Relaxed structures: TaMnIr2

In TaMnIr2, a fraction x of the Ir atoms was replaced by Rh. Every composition used one cell of 8 atoms with 4 of these sites, and the atoms and the lattice relaxed.

TaMnIr2 (P4/mmm), spin-polarized, relaxed in HSE06 (doubtful):
{"group": "P4/mmm", "cell": {"a": 4.11, "c": 3.566}, "sites": [["Ir", "2e", 0, 0.5, 0.5], ["Mn", "1c", 0.5, 0.5, 0], ["Ta", "1a", 0, 0, 0]]}

TaMnIr2 (P4/mmm), spin-polarized, relaxed in HSEsol (doubtful):
{"group": "P4/mmm", "cell": {"a": 4.072, "c": 3.551}, "sites": [["Ir", "2e", 0, 0.5, 0.5], ["Mn", "1c", 0.5, 0.5, 0], ["Ta", "1a", 0, 0, 0]]}

TaMnIrRh (Pmmm), spin-polarized, relaxed in PBEsol:
{"group": "Pmmm", "cell": {"a": 3.74, "b": 3.869, "c": 3.871}, "sites": [["Ir", "1d", 0.5, 0, 0.5], ["Mn", "1g", 0, 0.5, 0.5], ["Rh", "1f", 0.5, 0.5, 0], ["Ta", "1a", 0, 0, 0]]}

TaMnIrRh (Pmmm), spin-polarized, relaxed in r2SCAN (doubtful):
{"group": "Pmmm", "cell": {"a": 3.583, "b": 4.061, "c": 4.079}, "sites": [["Ir", "1f", 0.5, 0.5, 0], ["Mn", "1g", 0, 0.5, 0.5], ["Rh", "1d", 0.5, 0, 0.5], ["Ta", "1a", 0, 0, 0]]}

TaMnIrRh (Pmmm), spin-polarized, relaxed in HSE06 (doubtful):
{"group": "Pmmm", "cell": {"a": 3.533, "b": 4.092, "c": 4.138}, "sites": [["Ir", "1f", 0.5, 0.5, 0], ["Mn", "1g", 0, 0.5, 0.5], ["Rh", "1d", 0.5, 0, 0.5], ["Ta", "1a", 0, 0, 0]]}

TaMnIrRh (Pmmm), spin-polarized, relaxed in HSEsol (doubtful):
{"group": "Pmmm", "cell": {"a": 3.517, "b": 4.057, "c": 4.093}, "sites": [["Ir", "1f", 0.5, 0.5, 0], ["Mn", "1g", 0, 0.5, 0.5], ["Rh", "1d", 0.5, 0, 0.5], ["Ta", "1a", 0, 0, 0]]}

Ta2Mn2IrRh3 (Fmmm), spin-polarized, relaxed in r2SCAN (doubtful):
{"group": "Fmmm", "cell": {"a": 7.123, "b": 8.14, "c": 8.168}, "sites": [["Ir", "4b", 0, 0, 0.5], ["Mn", "8d", 0.25, 0, 0.25], ["Rh", "4a", 0, 0, 0], ["Rh", "8c", 0, 0.25, 0.25], ["Ta", "8e", 0.25, 0.25, 0]]}

Ta2Mn2IrRh3 (Fmmm), spin-polarized, relaxed in HSE06 (doubtful):
{"group": "Fmmm", "cell": {"a": 7.019, "b": 8.217, "c": 8.272}, "sites": [["Ir", "4b", 0, 0, 0.5], ["Mn", "8d", 0.25, 0, 0.25], ["Rh", "4a", 0, 0, 0], ["Rh", "8c", 0, 0.25, 0.25], ["Ta", "8e", 0.25, 0.25, 0]]}

TaMnRh2 (P4/mmm), spin-polarized, relaxed in r2SCAN (doubtful):
{"group": "P4/mmm", "cell": {"a": 4.076, "c": 3.549}, "sites": [["Mn", "1c", 0.5, 0.5, 0], ["Rh", "2e", 0, 0.5, 0.5], ["Ta", "1a", 0, 0, 0]]}

TaMnRh2 (P4/mmm), spin-polarized, relaxed in HSEsol (doubtful):
{"group": "P4/mmm", "cell": {"a": 4.08, "c": 3.479}, "sites": [["Mn", "1c", 0.5, 0.5, 0], ["Rh", "2e", 0, 0.5, 0.5], ["Ta", "1a", 0, 0, 0]]}
